Relaxed structures: BaGe3

One point defect at a time was put into BaGe3: N interstitial; C interstitial. The perfect cell has 32 atoms. Its lattice was held, and the atoms relaxed.

BaGe3 (I4/mmm), relaxed in PBEsol:
{"group": "I4/mmm", "cell": {"a": 7.684, "c": 12.731}, "sites": [["Ba", "4d", 0, 0.5, 0.25], ["Ba", "4e", 0, 0, 0.1744], ["Ge", "8i", 0, 0.3386, 0], ["Ge", "16m", 0.181, 0.181, 0.3988]]}

BaGe3 (I4/mmm), relaxed in r2SCAN:
{"group": "I4/mmm", "cell": {"a": 7.83, "c": 12.913}, "sites": [["Ba", "4d", 0, 0.5, 0.25], ["Ba", "4e", 0, 0, 0.1751], ["Ge", "8i", 0, 0.3425, 0], ["Ge", "16m", 0.1825, 0.1825, 0.4016]]}

A neutral N interstitial in BaGe3 (I4/mmm), 32-atom cell, relaxed in PBEsol:
33
Lattice="-7.6838 0 0 0 -7.6838 0 0 0 12.7308" pbc="T T T"
Ge -7.666 -5.05 0.003
Ge -7.66 -2.583 0.006
Ge -5.101 -0.023 0.006
Ge -2.634 -0.018 0.003
Ge -5.216 -5.251 1.282
Ge -2.43 -5.254 1.275
Ge -5.197 -2.487 1.271
Ge -2.433 -2.468 1.282
Ba -7.674 -0.01 2.173
Ba -3.792 -7.68 3.133
Ba -0.004 -3.892 3.133
Ba -3.806 -3.878 4.135
Ge -6.145 -1.539 4.925
Ge -6.38 -6.499 5.087
Ge -1.413 -6.27 5.096
Ge -1.184 -1.304 5.087
Ge -6.512 -3.929 6.21
Ge -3.754 -1.172 6.21
Ge -3.967 -6.38 6.388
Ge -1.303 -3.716 6.388
Ge -5.795 -1.888 7.514
Ge -6.504 -6.467 7.643
Ge -1.553 -6.131 7.618
Ge -1.217 -1.18 7.643
N -7.035 -0.649 8.163
Ba -3.744 -3.939 8.678
Ba -7.634 -3.821 9.55
Ba -3.862 -0.05 9.55
Ba -0.031 -7.653 10.644
Ge -2.43 -5.254 11.447
Ge -5.199 -2.485 11.434
Ge -5.208 -5.252 11.452
Ge -2.431 -2.475 11.452

A neutral N interstitial in BaGe3 (I4/mmm), 32-atom cell, relaxed in r2SCAN:
33
Lattice="-7.8296 0 0 0 -7.8296 0 0 0 12.9133" pbc="T T T"
Ge -7.8 -5.139 0.036
Ge -7.806 -2.675 0.04
Ge -5.155 -0.023 0.04
Ge -2.69 -0.03 0.036
Ge -5.454 -5.469 1.209
Ge -2.316 -5.513 1.187
Ge -5.413 -2.417 1.19
Ge -2.361 -2.375 1.209
Ba -7.797 -0.032 2.274
Ba -3.863 -7.812 3.167
Ba -0.017 -3.966 3.167
Ba -3.894 -3.935 4.129
Ge -6.263 -1.566 5.036
Ge -6.5 -6.583 5.24
Ge -1.475 -6.355 5.199
Ge -1.246 -1.329 5.24
Ge -6.669 -3.934 6.279
Ge -3.896 -1.161 6.279
Ge -4.041 -6.518 6.464
Ge -1.311 -3.788 6.464
Ge -5.909 -1.921 7.615
Ge -1.583 -6.247 7.684
Ge -6.667 -6.639 7.763
Ge -1.19 -1.163 7.763
N -7.148 -0.681 8.272
Ba -3.81 -4.02 8.792
Ba -7.773 -3.904 9.72
Ba -3.926 -0.057 9.72
Ba -0.007 -7.822 10.851
Ge -5.246 -5.309 11.628
Ge -2.517 -5.313 11.619
Ge -5.25 -2.58 11.605
Ge -2.521 -2.584 11.628

A neutral C interstitial in BaGe3 (I4/mmm), 32-atom cell, relaxed in PBEsol:
{"group": "C2/m", "cell": {"a": 10.867, "b": 10.867, "c": 12.731, "beta": 90.0}, "sites": [["Ba", "4g", 0, 0.2546, 0], ["Ba", "4h", 0, 0.2575, 0.5], ["Ba", "4i", 0.246, 0.5, 0.9215], ["Ba", "4i", 0.2498, 0.5, 0.5764], ["C", "2c", 0, 0, 0.5], ["Ge", "4i", 0.0589, 0, 0.8613], ["Ge", "4i", 0.0675, 0, 0.6382], ["Ge", "4i", 0.0741, 0.5, 0.3468], ["Ge", "4i", 0.075, 0.5, 0.1483], ["Ge", "8j", 0.0794, 0.3316, 0.7513], ["Ge", "8j", 0.0832, 0.1705, 0.2479], ["Ge", "8j", 0.2446, 0.176, 0.8506], ["Ge", "8j", 0.2465, 0.1815, 0.6506]]}
